Relaxed structures: MgCdZn2O4

The amount of Ag in MgCdZn2O4 was varied, by putting it in place of one Cd atom in cells of 64 and 32 atoms. In each cell the atoms and the lattice relaxed.

MgCdZn2O4 (Amm2), relaxed in PBE:
{"group": "Amm2", "cell": {"a": 3.349, "b": 7.975, "c": 8.352}, "sites": [["Cd", "2b", 0.5, 0, 0.1814], ["Mg", "2b", 0.5, 0, 0.8157], ["O", "2a", 0, 0, 0.3411], ["O", "2a", 0, 0, 0.6854], ["O", "4e", 0.5, 0.1882, 0.9813], ["Zn", "4d", 0, 0.1793, 0.5069]]}

Ag substituting for Cd in MgCdZn2O4 (Amm2), 12.5% Ag, spin-polarized, relaxed in PBE:
{"group": "Fmm2", "cell": {"a": 13.336, "b": 15.958, "c": 16.74}, "sites": [["Ag", "4a", 0, 0, 0.0365], ["Cd", "4a", 0, 0, 0.533], ["Cd", "8b", 0.25, 0.25, 0.2852], ["Cd", "8c", 0, 0.2443, 0.2827], ["Cd", "8d", 0.2425, 0, 0.0338], ["Mg", "4a", 0, 0, 0.2194], ["Mg", "4a", 0, 0, 0.7153], ["Mg", "8b", 0.25, 0.25, 0.4678], ["Mg", "8c", 0, 0.2499, 0.9667], ["Mg", "8d", 0.2495, 0, 0.2164], ["O", "8c", 0, 0.0937, 0.6329], ["O", "8c", 0, 0.0963, 0.142], ["O", "8c", 0, 0.1541, 0.3857], ["O", "8c", 0, 0.1589, 0.881], ["O", "8d", 0.1186, 0, 0.9513], ["O", "8d", 0.1248, 0, 0.7814], ["O", "8d", 0.1263, 0, 0.2842], ["O", "8d", 0.1291, 0, 0.4565], ["O", "16e", 0.1247, 0.2497, 0.0324], ["O", "16e", 0.1262, 0.2487, 0.7042], ["O", "16e", 0.2485, 0.1558, 0.8852], ["O", "16e", 0.2492, 0.0936, 0.1333], ["Zn", "16e", 0.1227, 0.0906, 0.8693], ["Zn", "16e", 0.1238, 0.1605, 0.122], ["Zn", "16e", 0.1253, 0.16, 0.6209], ["Zn", "16e", 0.1264, 0.0891, 0.3728]]}

Ag substituting for Cd in MgCdZn2O4 (Amm2), 25% Ag, spin-polarized, relaxed in PBE:
{"group": "Imm2", "cell": {"a": 7.988, "b": 13.268, "c": 8.391}, "sites": [["Ag", "2b", 0, 0.5, 0.8226], ["Cd", "2a", 0, 0, 0.8115], ["Cd", "4d", 0, 0.2566, 0.8194], ["Mg", "2a", 0, 0, 0.1818], ["Mg", "2b", 0, 0.5, 0.1857], ["Mg", "4d", 0, 0.2492, 0.1839], ["O", "4c", 0.1846, 0, 0.0136], ["O", "4c", 0.1931, 0.5, 0.0323], ["O", "4d", 0, 0.1244, 0.316], ["O", "4d", 0, 0.1305, 0.6604], ["O", "4d", 0, 0.3739, 0.3158], ["O", "4d", 0, 0.3802, 0.6539], ["O", "8e", 0.1873, 0.2495, 0.0181], ["Zn", "8e", 0.179, 0.1244, 0.4942], ["Zn", "8e", 0.1806, 0.3761, 0.4897]]}
